Relaxed structures: RhAsP

Films of RhAsP were cut with (001) or (100) faces. Each has the bulk's composition, and bare surfaces. Indices refer to the conventional cell of the ordered crystal (P21). The in-plane lattice was held at the bulk's, and all atoms relaxed.

RhAsP (P21), relaxed in PBEsol:
{"group": "P2_1", "cell": {"a": 5.889, "b": 5.921, "c": 5.993, "beta": 113.67}, "sites": [["As", "2a", 0.1642, 0.8796, 0.0622], ["As", "2a", 0.3394, 0.3796, 0.3819], ["P", "2a", 0.1617, 0.6341, 0.5661], ["P", "2a", 0.3447, 0.1312, 0.8769], ["Rh", "2a", 0.2197, 0.0002, 0.468], ["Rh", "2a", 0.2365, 0.5015, 0.9504]]}

The (001) surface of RhAsP (P21), 13.7 Å film, relaxed in r2SCAN:
30
Lattice="5.9337 0 0 0 5.9534 0 0 0 25.2728" pbc="T T F"
As 4.815 3.69 6.657
P 1.904 5.154 6.902
Rh 5.75 5.894 7.188
P 0.466 2.168 7.436
Rh 2.63 3.051 7.37
As 3.455 0.741 7.546
P 0.138 5.164 9.298
As 3.304 3.67 9.53
Rh 0.948 2.961 9.636
Rh 4.028 5.927 10.139
As 1.686 0.722 10.209
P 4.822 2.191 10.54
As 1.338 3.689 12.013
P 4.439 5.174 12.259
Rh 2.269 0.01 12.469
Rh 5.004 2.987 12.803
P 2.834 2.197 13.014
As 0.001 0.712 13.26
P 2.452 5.168 14.733
Rh 3.245 2.95 15.134
As 5.588 3.699 15.064
Rh 0.391 5.938 15.636
As 3.969 0.693 15.743
P 1.201 2.187 15.975
As 3.818 3.718 17.727
P 0.874 5.145 17.837
Rh 4.644 0.074 17.903
Rh 1.523 2.918 18.085
P 5.369 2.177 18.371
As 2.458 0.714 18.616

The (001) surface of RhAsP (P21), 13.7 Å film, relaxed in PBEsol:
30
Lattice="5.8892 0 0 0 5.921 0 0 0 25.2728" pbc="T T F"
As 4.753 3.684 6.712
P 1.872 5.115 6.958
Rh 5.687 5.865 7.204
Rh 2.59 3.029 7.414
P 0.452 2.142 7.455
As 3.424 0.745 7.619
P 0.109 5.12 9.31
Rh 0.916 2.948 9.645
As 3.265 3.66 9.568
As 1.654 0.722 10.212
Rh 3.982 5.904 10.163
P 4.781 2.169 10.572
As 1.317 3.681 12.003
P 4.408 5.139 12.275
Rh 2.25 0.011 12.46
Rh 4.969 2.971 12.812
P 2.811 2.179 12.998
As 0.013 0.721 13.27
P 2.437 5.129 14.7
Rh 3.237 2.944 15.11
As 5.564 3.683 15.061
Rh 0.414 5.909 15.628
As 3.953 0.699 15.705
P 1.22 2.16 15.963
As 3.795 3.706 17.654
P 0.877 5.102 17.818
Rh 4.628 0.069 17.859
Rh 1.531 2.905 18.068
P 5.347 2.154 18.315
As 2.465 0.723 18.561

The (100) surface of RhAsP (P21), 16.2 Å film, relaxed in r2SCAN:
36
Lattice="5.9534 0 0 0 6.0236 0 0 0 27.5056" pbc="T T F"
As 0.669 3.925 6.484
P 2.18 0.9 6.616
Rh 0.041 1.662 7.123
Rh 2.914 4.832 7.163
As 3.695 2.484 7.306
P 5.153 5.505 7.349
As 0.716 2.457 9.226
P 2.187 5.413 9.199
Rh 5.951 0.108 9.497
Rh 2.972 3.28 9.616
As 3.682 0.919 10.154
P 5.181 3.971 10.201
As 0.711 0.241 11.904
P 2.227 3.214 11.884
Rh 5.949 3.907 12.467
Rh 2.987 1.037 12.555
P 5.175 1.765 12.866
As 3.698 4.751 12.857
P 2.198 1.718 14.64
As 0.721 4.756 14.649
Rh 0.01 2.447 14.95
Rh 2.972 5.6 15.039
P 5.203 0.269 15.621
As 3.687 3.242 15.602
P 2.205 5.536 17.304
As 0.706 2.565 17.351
Rh 5.949 0.203 17.89
Rh 2.974 3.376 18.009
As 3.693 1.026 18.28
P 5.164 4.094 18.306
As 0.718 0.999 20.199
P 2.176 4.002 20.157
Rh 5.89 4.675 20.342
Rh 3.017 1.822 20.383
P 5.157 2.584 20.89
As 3.646 5.582 21.022

The (100) surface of RhAsP (P21), 16.2 Å film, relaxed in PBEsol:
36
Lattice="5.921 0 0 0 5.9927 0 0 0 27.5056" pbc="T T F"
As 0.693 3.862 6.587
P 2.152 0.852 6.711
Rh 0.044 1.617 7.177
Rh 2.901 4.77 7.214
As 3.693 2.456 7.355
P 5.11 5.459 7.391
P 2.163 5.387 9.241
As 0.719 2.444 9.276
Rh 5.914 0.104 9.53
Rh 2.963 3.266 9.648
As 3.669 0.923 10.184
P 5.14 3.962 10.236
As 0.715 0.22 11.917
P 2.201 3.176 11.898
Rh 0 3.873 12.478
Rh 2.967 1.02 12.566
P 5.135 1.745 12.874
As 3.683 4.716 12.862
P 2.175 1.721 14.632
As 0.722 4.743 14.644
Rh 0.006 2.446 14.939
Rh 2.961 5.586 15.028
P 5.162 0.29 15.608
As 3.675 3.246 15.588
As 0.709 2.543 17.322
P 2.18 5.497 17.27
Rh 0.002 0.2 17.857
Rh 2.954 3.362 17.976
As 3.68 1.021 18.229
P 5.123 4.072 18.265
P 2.149 3.999 20.115
As 0.732 1.01 20.151
Rh 3.004 1.848 20.329
Rh 5.862 4.688 20.291
P 5.112 2.614 20.795
As 3.653 5.596 20.919
